Relaxed structures: InAlO3

Biaxial strain was applied to InAlO3 in the (0001) plane. Positive strain is tensile. Indices refer to the conventional cell of the ordered crystal (R3m). The atoms and the rest of the lattice relaxed, so that the only stress is the imposed one.

InAlO3 (R3m), relaxed in PW91 (SIESTA):
{"group": "R3m", "cell": {"a": 3.294, "c": 18.169}, "sites": [["Al", "3a", 0, 0, 0.3061], ["In", "3a", 0, 0, 0.807], ["O", "3a", 0, 0, 0.2007], ["O", "3a", 0, 0, 0.4112], ["O", "3a", 0, 0, 0.972]]}

InAlO3 (R3m), -2.4% biaxial strain in the (0001) plane, relaxed in PBEsol (Quantum ESPRESSO):
{"group": "R3m", "cell": {"a": 3.165, "c": 18.277}, "sites": [["Al", "3a", 0, 0, 0.6938], ["In", "3a", 0, 0, 0.1934], ["O", "3a", 0, 0, 0.0277], ["O", "3a", 0, 0, 0.5896], ["O", "3a", 0, 0, 0.7985]]}

InAlO3 (R3m), -2.4% biaxial strain in the (0001) plane, relaxed in PBE (VASP):
{"group": "R3m", "cell": {"a": 3.196, "c": 18.487}, "sites": [["Al", "3a", 0, 0, 0.3062], ["In", "3a", 0, 0, 0.8066], ["O", "3a", 0, 0, 0.2019], ["O", "3a", 0, 0, 0.41], ["O", "3a", 0, 0, 0.9723]]}

InAlO3 (R3m), -2.4% biaxial strain in the (0001) plane, relaxed in PW91 (SIESTA):
{"group": "R3m", "cell": {"a": 3.215, "c": 18.495}, "sites": [["Al", "3a", 0, 0, 0.3061], ["In", "3a", 0, 0, 0.8066], ["O", "3a", 0, 0, 0.2018], ["O", "3a", 0, 0, 0.4101], ["O", "3a", 0, 0, 0.9723]]}

InAlO3 (R3m), -1.2% biaxial strain in the (0001) plane, relaxed in PBEsol (Quantum ESPRESSO):
{"group": "R3m", "cell": {"a": 3.204, "c": 18.107}, "sites": [["Al", "3a", 0, 0, 0.6938], ["In", "3a", 0, 0, 0.1932], ["O", "3a", 0, 0, 0.0279], ["O", "3a", 0, 0, 0.5891], ["O", "3a", 0, 0, 0.7991]]}

InAlO3 (R3m), -1.2% biaxial strain in the (0001) plane, relaxed in PBE (VASP):
{"group": "R3m", "cell": {"a": 3.236, "c": 18.32}, "sites": [["Al", "3a", 0, 0, 0.6938], ["In", "3a", 0, 0, 0.1933], ["O", "3a", 0, 0, 0.0278], ["O", "3a", 0, 0, 0.5895], ["O", "3a", 0, 0, 0.7986]]}

InAlO3 (R3m), -1.2% biaxial strain in the (0001) plane, relaxed in PW91 (SIESTA):
{"group": "R3m", "cell": {"a": 3.254, "c": 18.335}, "sites": [["Al", "3a", 0, 0, 0.3061], ["In", "3a", 0, 0, 0.8068], ["O", "3a", 0, 0, 0.2013], ["O", "3a", 0, 0, 0.4106], ["O", "3a", 0, 0, 0.9722]]}

InAlO3 (R3m), +1.2% biaxial strain in the (0001) plane, relaxed in PBEsol (Quantum ESPRESSO):
{"group": "R3m", "cell": {"a": 3.281, "c": 17.755}, "sites": [["Al", "3a", 0, 0, 0.6938], ["In", "3a", 0, 0, 0.1927], ["O", "3a", 0, 0, 0.0283], ["O", "3a", 0, 0, 0.588], ["O", "3a", 0, 0, 0.8002]]}

InAlO3 (R3m), +1.2% biaxial strain in the (0001) plane, relaxed in PBE (VASP):
{"group": "R3m", "cell": {"a": 3.314, "c": 17.967}, "sites": [["Al", "3a", 0, 0, 0.3062], ["In", "3a", 0, 0, 0.8073], ["O", "3a", 0, 0, 0.2003], ["O", "3a", 0, 0, 0.4115], ["O", "3a", 0, 0, 0.9717]]}

InAlO3 (R3m), +1.2% biaxial strain in the (0001) plane, relaxed in PW91 (SIESTA):
{"group": "R3m", "cell": {"a": 3.333, "c": 18.001}, "sites": [["Al", "3a", 0, 0, 0.3061], ["In", "3a", 0, 0, 0.8073], ["O", "3a", 0, 0, 0.2002], ["O", "3a", 0, 0, 0.4117], ["O", "3a", 0, 0, 0.9718]]}

InAlO3 (R3m), +2.4% biaxial strain in the (0001) plane, relaxed in PBEsol (Quantum ESPRESSO):
{"group": "R3m", "cell": {"a": 3.32, "c": 17.572}, "sites": [["Al", "3a", 0, 0, 0.3062], ["In", "3a", 0, 0, 0.8077], ["O", "3a", 0, 0, 0.1992], ["O", "3a", 0, 0, 0.4125], ["O", "3a", 0, 0, 0.9713]]}

InAlO3 (R3m), +2.4% biaxial strain in the (0001) plane, relaxed in PBE (VASP):
{"group": "R3m", "cell": {"a": 3.354, "c": 17.788}, "sites": [["Al", "3a", 0, 0, 0.6938], ["In", "3a", 0, 0, 0.1924], ["O", "3a", 0, 0, 0.0286], ["O", "3a", 0, 0, 0.5881], ["O", "3a", 0, 0, 0.8002]]}

InAlO3 (R3m), +2.4% biaxial strain in the (0001) plane, relaxed in PW91 (SIESTA):
{"group": "R3m", "cell": {"a": 3.373, "c": 17.828}, "sites": [["Al", "3a", 0, 0, 0.6939], ["In", "3a", 0, 0, 0.1924], ["O", "3a", 0, 0, 0.0286], ["O", "3a", 0, 0, 0.5878], ["O", "3a", 0, 0, 0.8003]]}

InAlO3 (R3m), +2.4% biaxial strain in the (0001) plane, other dimensions held, relaxed in PBEsol (Quantum ESPRESSO):
{"group": "R3m", "cell": {"a": 3.32, "c": 17.933}, "sites": [["Al", "3a", 0, 0, 0.3062], ["In", "3a", 0, 0, 0.8074], ["O", "3a", 0, 0, 0.1996], ["O", "3a", 0, 0, 0.4121], ["O", "3a", 0, 0, 0.9715]]}

InAlO3 (R3m), +2.4% biaxial strain in the (0001) plane, other dimensions held, relaxed in PBE (VASP):
{"group": "R3m", "cell": {"a": 3.354, "c": 18.144}, "sites": [["Al", "3a", 0, 0, 0.6938], ["In", "3a", 0, 0, 0.1926], ["O", "3a", 0, 0, 0.0284], ["O", "3a", 0, 0, 0.5884], ["O", "3a", 0, 0, 0.7998]]}

InAlO3 (R3m), +2.4% biaxial strain in the (0001) plane, other dimensions held, relaxed in PW91 (SIESTA):
{"group": "R3m", "cell": {"a": 3.373, "c": 18.169}, "sites": [["Al", "3a", 0, 0, 0.6939], ["In", "3a", 0, 0, 0.1926], ["O", "3a", 0, 0, 0.0284], ["O", "3a", 0, 0, 0.5881], ["O", "3a", 0, 0, 0.8]]}
